Computed properties of Li5CdCu4 (Cmmm)

This crystal was modelled from Ag3Cu2 (I4/mmm) by replacing 83.3% of the Ag by Li in an ordered pattern, then replacing Ag by Cd.

How was it computed?
Structure relaxed by r2SCAN in a DFT program. Relaxed separately: the hybrid HSE06, PBEsol and the machine-learned potential PET-OMat-S.

Computing times, on virtual CPUs of a shared AMD EPYC server
Method | k-points | One run
r2SCAN | 8×8×8 | 2 min on 1 CPU
PBEsol | 8×8×8 | 1.9 min on 1 CPU
HSE06 | 8×8×8 | 1.9 min on 12 CPUs
HISS | 8×8×8 | 57 s on 12 CPUs
PET-OMat-S | n/a | under 1 s on 1 CPU
One run is the wall time to compute the 10-atom cell from scratch, at fixed geometry with those k-points, plus any analysis of its bands, orbitals and charges, which differs between methods.

HSE06 tends to make a metal's bands too wide and its moments too large, so a GGA is often nearer to measurement. The density of states is a broadened average over interpolated bands, and can be 20% or more from the value at the Fermi level itself.

What does the calculation predict?
Property | r2SCAN | HSE06 | PBEsol | PET-OMat-S
Formation energy (eV/atom) | −0.034 | −0.055 | −0.040 | −0.074
Volume per atom (Å³) | 14.28 | 14.84 | 13.94 | 14.40
Bulk modulus (GPa) | n/a | 35 | n/a | 40
Density of states at E_F (states/eV per atom) | 0.27 | 0.25 | 0.29 | n/a
Highest phonon at Γ (cm⁻¹) | 440 | 420 | 443 | 431

It has no band gap in r2SCAN. It has none in HSE06 or HISS either.

What is known of its stability?
At 0 K, r2SCAN finds no imaginary vibration at the zone centre, though PET-OMat-S finds it unstable, with imaginary vibration in a supercell of 40 atoms (down to 34i cm⁻¹).

Where are the atoms?
The crystal is orthorhombic (Cmmm). Its primitive cell in fractional coordinates:
a, b, c = 3.762, 3.778, 10.225 Å; α, β, γ = 90°, 100.6°, 90°
Cu 0.7898 0 0.5795
Cu 0.29 0.5 0.58
Cu 0.71 0.5 0.42
Cu 0.2102 0 0.4205
Li 0 0 0
Li 0.6174 0 0.2347
Li 0.1184 0.5 0.2368
Li 0.8816 0.5 0.7632
Li 0.3826 0 0.7653
Cd 0.5 0.5 0